Relaxed structures: Sr5Bi2O2

In Sr5Bi2O2, a fraction x of the Sr atoms was replaced by Ca. Every composition used one cell of 9 atoms with 5 of these sites, and the atoms and the lattice relaxed.

Sr5Bi2O2 (P4/mmm), relaxed in HSE06 (our DFT code):
{"group": "P4/mmm", "cell": {"a": 5.085, "c": 10.059}, "sites": [["Bi", "1c", 0.5, 0.5, 0], ["Bi", "1d", 0.5, 0.5, 0.5], ["O", "2g", 0, 0, 0.2394], ["Sr", "1a", 0, 0, 0], ["Sr", "4i", 0, 0.5, 0.2791]]}

Sr5Bi2O2 (P4/mmm), relaxed in PBEsol (our DFT code):
{"group": "P4/mmm", "cell": {"a": 5.037, "c": 9.972}, "sites": [["Bi", "1c", 0.5, 0.5, 0], ["Bi", "1d", 0.5, 0.5, 0.5], ["O", "2g", 0, 0, 0.2403], ["Sr", "1a", 0, 0, 0], ["Sr", "4i", 0, 0.5, 0.2791]]}

Sr5Bi2O2 (P4/mmm), relaxed in optB86b-vdW (VASP):
{"group": "P4/mmm", "cell": {"a": 5.073, "c": 10.026}, "sites": [["Bi", "1c", 0.5, 0.5, 0], ["Bi", "1d", 0.5, 0.5, 0.5], ["O", "2g", 0, 0, 0.2413], ["Sr", "1a", 0, 0, 0], ["Sr", "4i", 0, 0.5, 0.2795]]}

Sr5Bi2O2 (P4/mmm), relaxed in mBEEF (VASP):
{"group": "P4/mmm", "cell": {"a": 5.119, "c": 10.108}, "sites": [["Bi", "1c", 0.5, 0.5, 0], ["Bi", "1d", 0.5, 0.5, 0.5], ["O", "2g", 0, 0, 0.24], ["Sr", "1a", 0, 0, 0], ["Sr", "4i", 0, 0.5, 0.28]]}

Sr5Bi2O2 (P4/mmm), relaxed in r2SCAN0 (VASP):
{"group": "P4/mmm", "cell": {"a": 5.071, "c": 10.045}, "sites": [["Bi", "1c", 0.5, 0.5, 0], ["Bi", "1d", 0.5, 0.5, 0.5], ["O", "2g", 0, 0, 0.24], ["Sr", "1a", 0, 0, 0], ["Sr", "4i", 0, 0.5, 0.2796]]}

Sr3Ca2Bi2O2 (P-4m2), relaxed in PBEsol (our DFT code):
{"group": "P-4m2", "cell": {"a": 4.914, "c": 9.812}, "sites": [["Bi", "1b", 0.5, 0.5, 0], ["Bi", "1c", 0.5, 0.5, 0.5], ["Ca", "2g", 0, 0.5, 0.2791], ["O", "2e", 0, 0, 0.2447], ["Sr", "1a", 0, 0, 0], ["Sr", "2g", 0, 0.5, 0.717]]}

Sr3Ca2Bi2O2 (P-4m2), relaxed in mBEEF (VASP):
{"group": "P-4m2", "cell": {"a": 4.998, "c": 9.946}, "sites": [["Bi", "1b", 0.5, 0.5, 0], ["Bi", "1c", 0.5, 0.5, 0.5], ["Ca", "2g", 0, 0.5, 0.2784], ["O", "2e", 0, 0, 0.2441], ["Sr", "1a", 0, 0, 0], ["Sr", "2g", 0, 0.5, 0.7152]]}

Sr3Ca2Bi2O2 (P-4m2), relaxed in r2SCAN0 (VASP):
{"group": "P-4m2", "cell": {"a": 4.949, "c": 9.881}, "sites": [["Bi", "1b", 0.5, 0.5, 0], ["Bi", "1c", 0.5, 0.5, 0.5], ["Ca", "2g", 0, 0.5, 0.2805], ["O", "2e", 0, 0, 0.2444], ["Sr", "1a", 0, 0, 0], ["Sr", "2g", 0, 0.5, 0.7173]]}

Sr2Ca3Bi2O2 (P-4m2), relaxed in HSE06 (our DFT code):
{"group": "P-4m2", "cell": {"a": 4.933, "c": 9.683}, "sites": [["Bi", "1b", 0.5, 0.5, 0], ["Bi", "1c", 0.5, 0.5, 0.5], ["Ca", "1a", 0, 0, 0], ["Ca", "2g", 0, 0.5, 0.2712], ["O", "2e", 0, 0, 0.2316], ["Sr", "2g", 0, 0.5, 0.7225]]}

Sr2Ca3Bi2O2 (P-4m2), relaxed in optB86b-vdW (VASP):
{"group": "P-4m2", "cell": {"a": 4.914, "c": 9.648}, "sites": [["Bi", "1b", 0.5, 0.5, 0], ["Bi", "1c", 0.5, 0.5, 0.5], ["Ca", "1a", 0, 0, 0], ["Ca", "2g", 0, 0.5, 0.2706], ["O", "2e", 0, 0, 0.2327], ["Sr", "2g", 0, 0.5, 0.7217]]}

Sr2Ca3Bi2O2 (P-4m2), relaxed in mBEEF (VASP):
{"group": "P-4m2", "cell": {"a": 4.968, "c": 9.739}, "sites": [["Bi", "1b", 0.5, 0.5, 0], ["Bi", "1c", 0.5, 0.5, 0.5], ["Ca", "1a", 0, 0, 0], ["Ca", "2g", 0, 0.5, 0.2719], ["O", "2e", 0, 0, 0.2335], ["Sr", "2g", 0, 0.5, 0.7206]]}

Sr2Ca3Bi2O2 (P-4m2), relaxed in r2SCAN0 (VASP):
{"group": "P-4m2", "cell": {"a": 4.922, "c": 9.675}, "sites": [["Bi", "1b", 0.5, 0.5, 0], ["Bi", "1c", 0.5, 0.5, 0.5], ["Ca", "1a", 0, 0, 0], ["Ca", "2g", 0, 0.5, 0.2718], ["O", "2e", 0, 0, 0.2322], ["Sr", "2g", 0, 0.5, 0.7221]]}

SrCa4Bi2O2 (Pmm2), relaxed in HSE06 (our DFT code):
{"group": "Pmm2", "cell": {"a": 4.798, "b": 4.919, "c": 9.603}, "sites": [["Bi", "1d", 0.5, 0.5, 0.5065], ["Bi", "1d", 0.5, 0.5, 0.9963], ["Ca", "1a", 0, 0, 0.9972], ["Ca", "1b", 0, 0.5, 0.7295], ["Ca", "1c", 0.5, 0, 0.2782], ["Ca", "1c", 0.5, 0, 0.7209], ["O", "1a", 0, 0, 0.2328], ["O", "1a", 0, 0, 0.7639], ["Sr", "1b", 0, 0.5, 0.2747]]}

SrCa4Bi2O2 (Pmm2), relaxed in mBEEF (VASP):
{"group": "Pmm2", "cell": {"a": 4.843, "b": 4.943, "c": 9.667}, "sites": [["Bi", "1d", 0.5, 0.5, 0.5064], ["Bi", "1d", 0.5, 0.5, 0.9964], ["Ca", "1a", 0, 0, 0.9972], ["Ca", "1b", 0, 0.5, 0.7279], ["Ca", "1c", 0.5, 0, 0.2787], ["Ca", "1c", 0.5, 0, 0.7201], ["O", "1a", 0, 0, 0.2341], ["O", "1a", 0, 0, 0.7623], ["Sr", "1b", 0, 0.5, 0.277]]}

SrCa4Bi2O2 (Pmm2), relaxed in r2SCAN0 (VASP):
{"group": "Pmm2", "cell": {"a": 4.782, "b": 4.911, "c": 9.593}, "sites": [["Bi", "1d", 0.5, 0.5, 0.5065], ["Bi", "1d", 0.5, 0.5, 0.9963], ["Ca", "1a", 0, 0, 0.9973], ["Ca", "1b", 0, 0.5, 0.7294], ["Ca", "1c", 0.5, 0, 0.2792], ["Ca", "1c", 0.5, 0, 0.7202], ["O", "1a", 0, 0, 0.2332], ["O", "1a", 0, 0, 0.7632], ["Sr", "1b", 0, 0.5, 0.2748]]}

Ca5Bi2O2 (P4/mmm), relaxed in optB86b-vdW (VASP):
{"group": "P4/mmm", "cell": {"a": 4.757, "c": 9.466}, "sites": [["Bi", "1c", 0.5, 0.5, 0], ["Bi", "1d", 0.5, 0.5, 0.5], ["Ca", "1a", 0, 0, 0], ["Ca", "4i", 0, 0.5, 0.2767], ["O", "2g", 0, 0, 0.2386]]}

Ca5Bi2O2 (P4/mmm), relaxed in mBEEF (VASP):
{"group": "P4/mmm", "cell": {"a": 4.826, "c": 9.559}, "sites": [["Bi", "1c", 0.5, 0.5, 0], ["Bi", "1d", 0.5, 0.5, 0.5], ["Ca", "1a", 0, 0, 0], ["Ca", "4i", 0, 0.5, 0.2773], ["O", "2g", 0, 0, 0.2385]]}

Ca5Bi2O2 (P4/mmm), relaxed in r2SCAN0 (VASP):
{"group": "P4/mmm", "cell": {"a": 4.773, "c": 9.497}, "sites": [["Bi", "1c", 0.5, 0.5, 0], ["Bi", "1d", 0.5, 0.5, 0.5], ["Ca", "1a", 0, 0, 0], ["Ca", "4i", 0, 0.5, 0.2771], ["O", "2g", 0, 0, 0.2379]]}
